Relaxed structures: RuCoAl12

One point defect at a time was put into RuCoAl12: Al vacancy (next to 10 Al and 1 Ru); Al vacancy (next to 9 Al and 2 Ru). The perfect cell has 28 atoms. Its lattice was held, and the atoms relaxed.

RuCoAl12 (Amm2), relaxed in PBE (VASP):
{"group": "Amm2", "cell": {"a": 8.872, "b": 7.437, "c": 6.564}, "sites": [["Al", "4c", 0.1501, 0, 0.8506], ["Al", "4c", 0.3453, 0, 0.1426], ["Al", "4d", 0, 0.1808, 0.2081], ["Al", "4e", 0.5, 0.1789, 0.8018], ["Al", "8f", 0.2442, 0.1802, 0.4982], ["Co", "2a", 0, 0, 0.5365], ["Ru", "2b", 0.5, 0, 0.4643]]}

A neutral Al vacancy (next to 10 Al and 1 Ru) in RuCoAl12 (Amm2), 28-atom cell, relaxed in PBE (VASP):
27
Lattice="0 0 6.5644 0 -7.4371 0 8.8718 0 0" pbc="T T T"
Al 2.164 -5.057 0.11
Al 2.164 -2.38 0.11
Ru 4.433 -3.719 0.236
Al 1.192 0 0.876
Al 7.3 0 0.896
Al 4.526 -6.104 1.319
Al 4.526 -1.333 1.319
Al 8.728 -5.096 1.902
Al 8.728 -2.341 1.902
Al 5.942 -3.719 2.265
Al 3.191 -3.719 2.41
Co 8.815 0 3.006
Al 2.16 -6.113 3.22
Al 2.16 -1.324 3.22
Al 6.663 -6.131 3.504
Al 6.663 -1.306 3.504
Ru 4.406 0 3.484
Al 7.618 -3.719 4.234
Al 1.384 -3.719 4.283
Al 4.416 -5.091 4.616
Al 4.416 -2.346 4.616
Al 0.068 -6.075 5.181
Al 0.068 -1.362 5.181
Al 3.305 0 5.727
Al 6.671 -5.083 6.398
Co 0.023 -3.719 6.351
Al 6.671 -2.354 6.398

A neutral Al vacancy (next to 9 Al and 2 Ru) in RuCoAl12 (Amm2), 28-atom cell, relaxed in PBE (VASP):
27
Lattice="0 0 6.5644 0 -7.4371 0 8.8718 0 0" pbc="T T T"
Al 2.169 -5.042 0.021
Al 6.703 -5.042 0.021
Al 2.26 -2.365 0.105
Al 6.611 -2.365 0.105
Ru 4.436 -3.824 0.191
Al 1.322 -7.419 0.959
Al 7.55 -7.419 0.959
Al 4.436 -6.312 1.278
Al 0 -5.064 1.893
Al 0 -2.358 1.883
Al 3.125 -3.698 2.333
Al 5.747 -3.698 2.333
Co 0 -7.431 3.03
Al 2.219 -1.318 3.229
Al 6.652 -1.318 3.229
Al 2.183 -6.104 3.289
Al 6.689 -6.104 3.289
Ru 4.436 -7.399 3.59
Al 1.348 -3.688 4.256
Al 7.524 -3.688 4.256
Al 4.436 -5.062 4.591
Al 4.436 -2.353 4.653
Al 0 -6.075 5.166
Al 0 -1.374 5.179
Al 3.097 -0.003 5.668
Al 5.775 -0.003 5.668
Co 0 -3.703 6.297
